Relaxed structures: SnZnO2

In SnZnO2, every Sn atom was replaced by Ge, Cd or Pb. Each began in the structure of SnZnO2, and the atoms and the lattice relaxed within its symmetry.

CdZnO2 (P4/mmm), unstable to distortion according to a learned potential, relaxed in rev-vdW-DF2 (VASP):
{"group": "P4/mmm", "cell": {"a": 3.976, "c": 3.107}, "sites": [["Cd", "1d", 0.5, 0.5, 0.5], ["O", "2f", 0, 0.5, 0], ["Zn", "1a", 0, 0, 0]]}

PbZnO2 (P4mm), held on the lattice of SnZnO2, relaxed in rev-vdW-DF2 (VASP):
{"group": "P4mm", "cell": {"a": 3.882, "c": 4.581}, "sites": [["O", "2c", 0, 0.5, 0.0446], ["Pb", "1b", 0.5, 0.5, 0.7649], ["Zn", "1a", 0, 0, 0.146]]}
